Relaxed structures: BAl6P6Sb

In BAl6P6Sb, every P atom was replaced by N or As. Each began in the structure of BAl6P6Sb, and the atoms and the lattice relaxed within its symmetry.

BAl6N6Sb (R3m), unstable to distortion according to a learned potential, relaxed in PBEsol (VASP):
{"group": "R3m", "cell": {"a": 3.03, "c": 61.499}, "sites": [["Al", "3a", 0, 0, 0.1693], ["Al", "3a", 0, 0, 0.2856], ["Al", "3a", 0, 0, 0.4101], ["Al", "3a", 0, 0, 0.5775], ["Al", "3a", 0, 0, 0.7018], ["Al", "3a", 0, 0, 0.9937], ["B", "3a", 0, 0, 0.8755], ["N", "3a", 0, 0, 0.0243], ["N", "3a", 0, 0, 0.2006], ["N", "3a", 0, 0, 0.3162], ["N", "3a", 0, 0, 0.6081], ["N", "3a", 0, 0, 0.7324], ["N", "3a", 0, 0, 0.9003], ["Sb", "3a", 0, 0, 0.4545]]}

BAl6As6Sb (R3m), relaxed in PBEsol (VASP):
{"group": "R3m", "cell": {"a": 3.978, "c": 68.946}, "sites": [["Al", "3a", 0, 0, 0.0016], ["Al", "3a", 0, 0, 0.2871], ["Al", "3a", 0, 0, 0.4306], ["Al", "3a", 0, 0, 0.5726], ["Al", "3a", 0, 0, 0.7161], ["Al", "3a", 0, 0, 0.8508], ["As", "3a", 0, 0, 0.1096], ["As", "3a", 0, 0, 0.2514], ["As", "3a", 0, 0, 0.395], ["As", "3a", 0, 0, 0.6805], ["As", "3a", 0, 0, 0.8152], ["As", "3a", 0, 0, 0.9659], ["B", "3a", 0, 0, 0.1397], ["Sb", "3a", 0, 0, 0.5341]]}

BAl6As6Sb (R3m), held on the lattice of BAl6P6Sb, relaxed in r2SCAN (VASP):
{"group": "R3m", "cell": {"a": 3.848, "c": 66.801}, "sites": [["Al", "3a", 0, 0, 0.0015], ["Al", "3a", 0, 0, 0.2871], ["Al", "3a", 0, 0, 0.4303], ["Al", "3a", 0, 0, 0.5727], ["Al", "3a", 0, 0, 0.7159], ["Al", "3a", 0, 0, 0.8508], ["As", "3a", 0, 0, 0.1093], ["As", "3a", 0, 0, 0.2515], ["As", "3a", 0, 0, 0.3948], ["As", "3a", 0, 0, 0.6804], ["As", "3a", 0, 0, 0.8153], ["As", "3a", 0, 0, 0.966], ["B", "3a", 0, 0, 0.1398], ["Sb", "3a", 0, 0, 0.5345]]}

BAl6As6Sb (R3m), held on the lattice of BAl6P6Sb, relaxed in PBEsol (VASP):
{"group": "R3m", "cell": {"a": 3.831, "c": 66.936}, "sites": [["Al", "3a", 0, 0, 0.1498], ["Al", "3a", 0, 0, 0.284], ["Al", "3a", 0, 0, 0.4274], ["Al", "3a", 0, 0, 0.5696], ["Al", "3a", 0, 0, 0.7129], ["Al", "3a", 0, 0, 0.9985], ["As", "3a", 0, 0, 0.0339], ["As", "3a", 0, 0, 0.1852], ["As", "3a", 0, 0, 0.3194], ["As", "3a", 0, 0, 0.605], ["As", "3a", 0, 0, 0.7484], ["As", "3a", 0, 0, 0.8904], ["B", "3a", 0, 0, 0.8601], ["Sb", "3a", 0, 0, 0.4655]]}
